Crystal record: Th3Cd5 (Cmcm)

Th3Cd5 was modelled from Th3Tl5 (Cmcm) by replacing Tl by Cd.

Structure relaxed by r2SCAN in our DFT code. Relaxed separately: PBEsol (our DFT code).

Computing times, on virtual CPUs of a shared Intel Xeon (Granite Rapids) server
Method | k-points | One run
r2SCAN (our DFT code) | 5×5×3 | 3.2 min on 2 CPUs
r2SCAN (VASP) | 5×5×3 | not given
PBEsol (our DFT code) | 5×5×3 | 2.8 min on 1 CPU
r2SCAN+SOC (our DFT code) | 5×5×3 | 7 min on 6 CPUs
One run is the wall time to compute the 16-atom cell from scratch, at fixed geometry with those k-points, plus any analysis of its bands, orbitals and charges, which differs between methods.

The density of states is a broadened average over interpolated bands, and can be 20% or more from the value at the Fermi level itself.

The crystal is orthorhombic, Cmcm (No. 63), with a = 10.319 Å, b = 7.831 Å, c = 10.694 Å. Its sites are Cd 4c (0, 0.042, 1/4), 8f (0, 0.321, 0.0471), 8g (0.2080, 0.294, 1/4); Th 4c (0, 0.640, 1/4), 8e (0.2007, 0, 0).

At 0 K, PBEsol finds almost no stiffness against one strain.

Method | Formation energy (eV/atom) | Volume per atom (Å³) | Density of states within 0.4 eV of E_F (states/eV per atom) | Highest phonon at Γ (cm⁻¹)
r2SCAN | −0.134 | 27.00 | 0.88 | n/a
PBEsol | −0.089 | 25.92 | 0.96 | 146

It has no band gap in r2SCAN. The machine-learned potential PET-OMat-S has no result, as it relaxes the crystal to another structure.